Crystal record: Au4Ge4BiSb3 (P3m1)

This crystal was derived from AuSnBi (P3m1) by replacing Sn by Ge, then replacing 75% of the Bi by Sb in an ordered pattern.

The geometry is from r2SCAN (our DFT code, 500 eV cutoff) under symmetry constraints. Values from the hybrid HSE06 (our DFT code), PBEsol (our DFT code) and the machine-learned potential PET-OMat-S follow a separate relaxation.

Computing times, on virtual CPUs of a shared AMD EPYC server
Method | k-points | One run
r2SCAN (our DFT code) | 6×5×5 | 2.6 min on 1 CPU
PBEsol (our DFT code) | 6×5×5 | 88 s on 1 CPU
TPSS (VASP) | 6×5×5 | not given
HSE06 (our DFT code) | 6×5×5 | 2.2 min on 8 CPUs
PET-OMat-S | n/a | under 1 s on 1 CPU
One run is the wall time to compute the 12-atom cell from scratch, at fixed geometry with those k-points, plus any analysis of its bands, orbitals and charges, which differs between methods.

HSE06 tends to make a metal's bands too wide and its moments too large, so a GGA is often nearer to measurement. The density of states is a broadened average over interpolated bands, and can be 20% or more from the value at the Fermi level itself.

The crystal is trigonal (P3m1). Its primitive cell in extended XYZ format, in Å:
12
Lattice="0 0 4.9747 7.8827 0 0 -3.9414 6.8267 0" pbc="T T T"
Ge 0 2.276 1.481
Ge -1.938 5.708 1.355
Ge 3.941 2.238 1.355
Ge 1.938 5.708 1.355
Au 0 0.047 0.068
Au -1.93 3.39 0.068
Au 3.941 0 0.012
Au 1.93 3.39 0.068
Sb 1.967 1.14 3.353
Sb 0 4.547 3.353
Sb 5.916 1.14 3.353
Bi 3.941 4.551 3.335

At 0 K, r2SCAN finds no imaginary vibration at the zone centre. In r2SCAN it is unstable against its elements.

Property | Method and value
Formation energy (eV/atom) | r2SCAN gives 0.112, HSE06 gives 0.133, PBEsol gives 0.022, PET-OMat-S gives 0.056
Volume per atom (Å³) | r2SCAN gives 22.31, HSE06 gives 22.24, PBEsol gives 21.89, PET-OMat-S gives 23.26
Bulk modulus (GPa) | PBEsol gives 70, PET-OMat-S gives 42
Density of states within 0.4 eV of E_F (states/eV per atom) | r2SCAN gives 0.45, HSE06 gives 0.40, PBEsol gives 0.45

It has no band gap in r2SCAN. It has none in HSE06 either.